Hexagonal EuPt5 from first principles

This crystal was modelled from EuNi5 (P6/mmm) by replacing Ni by Pt.

Method
We optimised the atoms and lattice with plane-wave PBEsol in VASP, keeping the symmetry. We then ran PBEsol+SOC (VASP) on the result. For comparison we relaxed it with the machine-learned potential PET-OMat-S.

Computing times, on virtual CPUs of a shared Intel Xeon server
Method | k-points | One run
PBEsol (VASP) | 8×8×9 | 76 s on 16 CPUs
PBEsol+SOC (VASP) | 8×8×9 | 5.4 min on 8 CPUs
v2-sregTM (VASP) | 8×8×9 | 42 min on 4 CPUs
PET-OMat-S | n/a | under 1 s on 1 CPU
One run is the wall time to compute the 6-atom cell from scratch, at fixed geometry with those k-points, plus any analysis of its bands, orbitals and charges, which differs between methods.

PBEsol: Without U the 4f levels lie too near the Fermi level. PBEsol+SOC: Without U the 4f levels lie too near the Fermi level; the spins' axis needn't be the easy one; such a functional's orbital moments tend to be too small, by 30 to 50% in metallic Fe and Co and several times over in CoO; the orbital moments and any gap depend on which of an open shell's states the run finds, which needn't be the lowest. The density of states is a broadened average over interpolated bands, and can be 20% or more from the value at the Fermi level itself. The spins were started parallel, and another order may lie lower. A review of the runs doubts the density of states from PBEsol (VASP), as the average over energy may be far from the value at the Fermi level itself, and can even change the other way.

Structure
The crystal is hexagonal (P6/mmm). Its primitive cell in extended XYZ format, in Å:
6
Lattice="5.3422 0 0 -2.6711 4.6265 0 0 0 4.3676" pbc="T T T"
Pt 0 3.084 0
Pt 2.671 1.542 0
Pt 2.671 0 2.184
Pt 1.336 2.313 2.184
Pt -1.336 2.313 2.184
Eu 0 0 0

Stability
At 0 K, PET-OMat-S finds no imaginary vibration in a supercell of 48 atoms.

Properties
Property | PBEsol | PBEsol+SOC | PET-OMat-S
Formation energy (eV/atom) | −0.593 | n/a | −0.615
Spin moment per atom (μB) | 1.09 | 1.08 | n/a
Volume per atom (Å³) | 17.99 | n/a | 18.81
Bulk modulus (GPa) | n/a | n/a | 163
Density of states at E_F (states/eV per atom) | 2.03 | 1.65 | n/a

It has no band gap in PBEsol, and the states at the Fermi level are mainly Eu f and Pt d.